Computed properties of Al2TaRu2Co (P-3m1)

Al2TaRu2Co was built from Ti2TaRu2Co (P-3m1; itself made from TiRu by substitution) by replacing Ti by Al.

Method
Structure relaxed by PBEsol in the program VASP. Relaxed separately: the machine-learned potential PET-OMat-S.

Computing times, on virtual CPUs of a shared Intel Xeon server
Method | k-points | One run
PBEsol (VASP) | 9×9×7 | not given
TASK (VASP) | 9×9×7 | not given
r2SCAN (Quantum ESPRESSO) | 9×9×7 | 6 min on 8 CPUs
HSE06 (VASP) | 8×8×6 | not given
PET-OMat-S | n/a | under 1 s on 1 CPU
PBEsol+DMFT (w2dynamics) | 12×12×8 | not given
One run is the wall time to compute the 6-atom cell from scratch, at fixed geometry with those k-points, plus any analysis of its bands, orbitals and charges, which differs between methods. HSE06 (VASP) takes its exact exchange from every second k-point along each axis. DMFT's k-points and times are for primitive cells, which can have fewer atoms, and one run covers its bands and all the iterations of its loop.

The properties listed below are for a state with no moment on Co. The density of states is a broadened average over interpolated bands, and can be 20% or more from the value at the Fermi level itself.

Properties
Formation energy (eV/atom): PBEsol gives −0.632, PET-OMat-S gives −0.632
Volume per atom (Å³): PBEsol gives 13.45, PET-OMat-S gives 13.87
Bulk modulus (GPa): PET-OMat-S gives 210
Density of states at E_F (states/eV per atom): PBEsol gives 0.11

It has no band gap in PBEsol, and the states at the Fermi level are mainly Co d and Ru d. Dynamical mean-field theory (PBEsol+DMFT in w2dynamics; U = 7.3 eV and J = 0.88 eV on Co d; U = 4.7 eV and J = 0.62 eV on Ru d) describes the paramagnet at 600 K. Such results depend on U and J. The paramagnet is a Fermi liquid. It has a mass enhancement of 1.2 and no large unscreened d moment.

Stability
At 0 K, PET-OMat-S finds no imaginary vibration in a supercell of 48 atoms.

Structure
Trigonal, P-3m1 (No. 164), with a = 4.242 Å, c = 5.179 Å
Al 2d (1/3, 2/3, 0.157)
Co 1a (0, 0, 0)
Ru 2d (2/3, 1/3, 0.329)
Ta 1b (0, 0, 1/2)